Relaxed structures: ScS

The amount of Zr in strained ScS was varied, by putting it in place of one Sc atom in cells of 32, 16 and 8 atoms. In each cell the atoms and the lattice normal to the strained plane relaxed.

ScS (Immm), under -0.75% of biaxial strain in the (110) plane, relaxed in PBEsol (VASP):
{"group": "Immm", "cell": {"a": 3.616, "b": 3.667, "c": 5.114}, "sites": [["S", "2a", 0, 0, 0], ["Sc", "2c", 0, 0, 0.5]]}

ScS (Immm), under -0.75% of biaxial strain in the (110) plane, relaxed in WC (Quantum ESPRESSO):
{"group": "Immm", "cell": {"a": 3.616, "b": 3.665, "c": 5.114}, "sites": [["S", "2a", 0, 0, 0], ["Sc", "2c", 0, 0, 0.5]]}

ScS (Immm), under -0.75% of biaxial strain in the (110) plane, relaxed in r2SCAN (GPAW):
{"group": "Immm", "cell": {"a": 3.616, "b": 3.74, "c": 5.114}, "sites": [["S", "2a", 0, 0, 0], ["Sc", "2c", 0, 0, 0.5]]}

ScS (Immm), under -0.75% of biaxial strain in the (110) plane, relaxed in PBE (CP2K):
{"group": "Immm", "cell": {"a": 3.616, "b": 3.732, "c": 5.114}, "sites": [["S", "2a", 0, 0, 0], ["Sc", "2c", 0, 0, 0.5]]}

Zr substituting for Sc in ScS (Immm), under -0.75% of biaxial strain in the (110) plane, 6.25% Zr, relaxed in PBEsol (VASP):
{"group": "Fmmm", "cell": {"a": 10.228, "b": 14.464, "c": 14.674}, "sites": [["S", "8d", 0.25, 0, 0.25], ["S", "8e", 0.25, 0.25, 0], ["S", "8f", 0.25, 0.25, 0.25], ["S", "8g", 0.2473, 0, 0.5], ["S", "16m", 0, 0.1252, 0.3751], ["S", "16m", 0, 0.1262, 0.1264], ["Sc", "4b", 0, 0, 0.5], ["Sc", "8c", 0, 0.25, 0.25], ["Sc", "8h", 0, 0.2476, 0], ["Sc", "8i", 0, 0, 0.2482], ["Sc", "32p", 0.2481, 0.1239, 0.1238], ["Zr", "4a", 0, 0, 0]]}

Zr substituting for Sc in ScS (Immm), under -0.75% of biaxial strain in the (110) plane, 6.25% Zr, relaxed in PBE (CP2K):
{"group": "Fmmm", "cell": {"a": 10.228, "b": 14.464, "c": 14.937}, "sites": [["S", "8d", 0.25, 0, 0.25], ["S", "8e", 0.25, 0.25, 0], ["S", "8f", 0.25, 0.25, 0.25], ["S", "8g", 0.2472, 0, 0.5], ["S", "16m", 0, 0.1253, 0.3752], ["S", "16m", 0, 0.126, 0.1265], ["Sc", "4b", 0, 0, 0.5], ["Sc", "8c", 0, 0.25, 0.25], ["Sc", "8h", 0, 0.2472, 0], ["Sc", "8i", 0, 0, 0.2486], ["Sc", "32p", 0.2484, 0.1238, 0.1237], ["Zr", "4a", 0, 0, 0]]}

Zr substituting for Sc in ScS (Immm), under -0.75% of biaxial strain in the (110) plane, 12.5% Zr, relaxed in PBEsol (VASP):
16
Lattice="7.2322 0 0 3.6161 5.1139 3.6673 -3.6161 -5.1139 3.6673" pbc="T T T"
S 3.604 -0.017 0.012
S 7.221 0.003 0.013
S 1.809 -2.553 1.833
S 5.4 -2.553 1.832
Sc 1.796 0.003 1.846
Sc 5.412 0.004 1.846
S 5.426 2.56 1.86
S 9.015 2.56 1.86
Zr -0.012 -2.553 3.681
Sc 3.604 -2.553 3.679
S 3.604 0.004 3.68
S 7.22 0.024 3.68
Sc 3.605 2.56 3.679
Sc 7.22 2.56 3.68
Sc 1.796 0.003 5.513
Sc 5.413 0.004 5.514

Zr substituting for Sc in ScS (Immm), under -0.75% of biaxial strain in the (110) plane, 12.5% Zr, relaxed in PBE (CP2K):
16
Lattice="7.2322 0 0 3.6161 5.1139 3.7324 -3.6161 -5.1139 3.7324" pbc="T T T"
S 7.22 0.003 0.013
S 1.808 -2.553 1.865
S 5.401 -2.553 1.865
Sc 1.796 0.004 1.879
Sc 5.412 0.004 1.879
S 5.425 2.56 1.893
S 9.016 2.56 1.893
Zr -0.011 -2.553 3.747
Sc 3.604 -2.553 3.745
S 3.604 0.004 3.745
S 7.22 0.026 3.745
Sc 3.604 2.56 3.744
Sc 7.22 2.56 3.745
S 7.22 5.095 3.745
Sc 1.796 0.003 5.611
Sc 5.412 0.003 5.611

Zr substituting for Sc in ScS (Immm), under -0.75% of biaxial strain in the (110) plane, 25% Zr, relaxed in PBEsol (VASP):
8
Lattice="-3.6161 0 3.6753 -3.6161 0 -3.6753 -3.6161 -5.1139 0" pbc="T T T"
S -5.424 -2.557 -1.838
Sc -1.808 0 -1.838
S -7.232 -5.083 0
Sc -7.232 -2.557 0
Zr -3.616 -2.557 0
S -7.232 -0.031 0
S -5.424 -2.557 1.838
Sc -1.808 0 1.838

Zr substituting for Sc in ScS (Immm), under -0.75% of biaxial strain in the (110) plane, 25% Zr, relaxed in WC (Quantum ESPRESSO):
8
Lattice="-3.6161 0 3.6777 -3.6161 0 -3.6777 -3.6161 -5.1139 0" pbc="T T T"
S -5.424 -2.557 -1.839
Sc -1.808 0 -1.839
S -7.232 -5.081 0
Sc -7.232 -2.557 0
Zr -3.616 -2.557 0
S -7.232 -0.033 0
S -5.424 -2.557 1.839
Sc -1.808 0 1.839

Zr substituting for Sc in ScS (Immm), under -0.75% of biaxial strain in the (110) plane, 25% Zr, relaxed in r2SCAN (GPAW):
8
Lattice="-3.6161 0 3.7493 -3.6161 0 -3.7493 -3.6161 -5.1139 0" pbc="T T T"
S -5.424 -2.557 -1.875
Sc -1.808 0 -1.875
S -7.232 -5.081 0
Sc -7.232 -2.557 0
Zr -3.616 -2.557 0
S -7.232 -0.033 0
S -5.424 -2.557 1.875
Sc -1.808 0 1.875

Zr substituting for Sc in ScS (Immm), under -0.75% of biaxial strain in the (110) plane, 25% Zr, relaxed in PBE (CP2K):
8
Lattice="-3.6161 0 3.7395 -3.6161 0 -3.7395 -3.6161 -5.1139 0" pbc="T T T"
S -5.424 -2.557 -1.87
Sc -1.808 0 -1.87
S -7.232 -5.082 0
Sc -7.232 -2.557 0
Zr -3.616 -2.557 0
S -7.232 -0.032 0
S -5.424 -2.557 1.87
Sc -1.808 0 1.87
